Relaxed structures: Zr2S3Se

In Zr2S3Se, every Zr atom was replaced by Ti, Mo or Sn. Each began in the structure of Zr2S3Se, and the atoms and the lattice relaxed within its symmetry.

Zr2S3Se (P3m1), relaxed in rev-vdW-DF2 (VASP):
{"group": "P3m1", "cell": {"a": 3.681, "c": 11.794}, "sites": [["S", "1a", 0, 0, 0.6252], ["S", "1c", "2/3", "1/3", 0.3795], ["S", "1c", "2/3", "1/3", 0.8706], ["Se", "1a", 0, 0, 0.1315], ["Zr", "1b", "1/3", "2/3", 0.5024], ["Zr", "1b", "1/3", "2/3", 0.9909]]}

Ti2S3Se (P3m1), relaxed in rev-vdW-DF2 (VASP):
{"group": "P3m1", "cell": {"a": 3.416, "c": 11.528}, "sites": [["S", "1a", 0, 0, 0.6265], ["S", "1c", "2/3", "1/3", 0.3808], ["S", "1c", "2/3", "1/3", 0.87], ["Se", "1a", 0, 0, 0.1306], ["Ti", "1b", "1/3", "2/3", 0.5036], ["Ti", "1b", "1/3", "2/3", 0.9885]]}

Mo2S3Se (P3m1), unstable to distortion according to a learned potential, relaxed in rev-vdW-DF2 (VASP):
{"group": "P3m1", "cell": {"a": 3.209, "c": 12.242}, "sites": [["Mo", "1b", "1/3", "2/3", 0.5057], ["Mo", "1b", "1/3", "2/3", 0.9879], ["S", "1a", 0, 0, 0.634], ["S", "1c", "2/3", "1/3", 0.3775], ["S", "1c", "2/3", "1/3", 0.8617], ["Se", "1a", 0, 0, 0.1332]]}

Sn2S3Se (P3m1), relaxed in rev-vdW-DF2 (VASP):
{"group": "P3m1", "cell": {"a": 3.731, "c": 11.849}, "sites": [["S", "1a", 0, 0, 0.6274], ["S", "1c", "2/3", "1/3", 0.3793], ["S", "1c", "2/3", "1/3", 0.8674], ["Se", "1a", 0, 0, 0.13], ["Sn", "1b", "1/3", "2/3", 0.5037], ["Sn", "1b", "1/3", "2/3", 0.9922]]}

Sn2S3Se (P3m1), held on the lattice of Zr2S3Se, relaxed in rev-vdW-DF2 (VASP):
{"group": "P3m1", "cell": {"a": 3.682, "c": 11.792}, "sites": [["S", "1a", 0, 0, 0.6292], ["S", "1c", "2/3", "1/3", 0.3776], ["S", "1c", "2/3", "1/3", 0.8657], ["Se", "1a", 0, 0, 0.1317], ["Sn", "1b", "1/3", "2/3", 0.5037], ["Sn", "1b", "1/3", "2/3", 0.9922]]}
